Relaxed structures: PdNiSi2

Biaxial strain was applied to PdNiSi2 in the (001) plane. Positive strain is tensile. Indices refer to the conventional cell of the ordered crystal (P21/m). The atoms and the rest of the lattice relaxed, so that the only stress is the imposed one.

PdNiSi2 (P21/m), -1.5% biaxial strain in the (001) plane, relaxed in PBEsol (VASP):
{"group": "P2_1/m", "cell": {"a": 7.779, "b": 3.35, "c": 8.02, "beta": 94.72}, "sites": [["Ni", "2e", 0.3452, 0.25, 0.154], ["Ni", "2e", 0.3555, 0.75, 0.6597], ["Pd", "2e", 0.1589, 0.25, 0.8405], ["Pd", "2e", 0.1652, 0.75, 0.3477], ["Si", "2e", 0.0596, 0.75, 0.6253], ["Si", "2e", 0.1404, 0.75, 0.0529], ["Si", "2e", 0.3816, 0.25, 0.4542], ["Si", "2e", 0.4617, 0.25, 0.8718]]}

PdNiSi2 (P21/m), -0.75% biaxial strain in the (001) plane, relaxed in PBEsol (VASP):
{"group": "P2_1/m", "cell": {"a": 7.838, "b": 3.376, "c": 7.974, "beta": 94.94}, "sites": [["Ni", "2e", 0.346, 0.25, 0.1538], ["Ni", "2e", 0.3552, 0.75, 0.6592], ["Pd", "2e", 0.1593, 0.25, 0.8407], ["Pd", "2e", 0.1651, 0.75, 0.3482], ["Si", "2e", 0.0591, 0.75, 0.6263], ["Si", "2e", 0.1406, 0.75, 0.0525], ["Si", "2e", 0.3818, 0.25, 0.454], ["Si", "2e", 0.4616, 0.25, 0.8709]]}

PdNiSi2 (P21/m), +0.75% biaxial strain in the (001) plane, relaxed in PBEsol (VASP):
{"group": "P2_1/m", "cell": {"a": 7.891, "b": 3.427, "c": 7.956, "beta": 95.25}, "sites": [["Ni", "2e", 0.1534, 0.75, 0.3476], ["Ni", "2e", 0.3414, 0.75, 0.6449], ["Pd", "2e", 0.159, 0.25, 0.84], ["Pd", "2e", 0.349, 0.25, 0.1647], ["Si", "2e", 0.0515, 0.25, 0.1413], ["Si", "2e", 0.1307, 0.25, 0.5387], ["Si", "2e", 0.3718, 0.75, 0.9419], ["Si", "2e", 0.4539, 0.75, 0.3818]]}

PdNiSi2 (P21/m), +1.5% biaxial strain in the (001) plane, relaxed in PBEsol (VASP):
{"group": "P2_1/m", "cell": {"a": 7.851, "b": 3.452, "c": 8.016, "beta": 95.37}, "sites": [["Ni", "2e", 0.1532, 0.75, 0.3485], ["Ni", "2e", 0.3416, 0.75, 0.6448], ["Pd", "2e", 0.1589, 0.25, 0.8396], ["Pd", "2e", 0.3493, 0.25, 0.1644], ["Si", "2e", 0.0509, 0.25, 0.1419], ["Si", "2e", 0.1314, 0.25, 0.5389], ["Si", "2e", 0.3709, 0.75, 0.9423], ["Si", "2e", 0.454, 0.75, 0.3818]]}

PdNiSi2 (P21/m), +1.5% biaxial strain in the (001) plane, other dimensions held, relaxed in PBEsol (VASP):
{"group": "P2_1/m", "cell": {"a": 7.932, "b": 3.452, "c": 8.016, "beta": 95.18}, "sites": [["Ni", "2e", 0.1535, 0.75, 0.3487], ["Ni", "2e", 0.3423, 0.75, 0.6449], ["Pd", "2e", 0.1581, 0.25, 0.8399], ["Pd", "2e", 0.3492, 0.25, 0.1638], ["Si", "2e", 0.052, 0.25, 0.1424], ["Si", "2e", 0.1311, 0.25, 0.5394], ["Si", "2e", 0.371, 0.75, 0.9414], ["Si", "2e", 0.4534, 0.75, 0.3816]]}
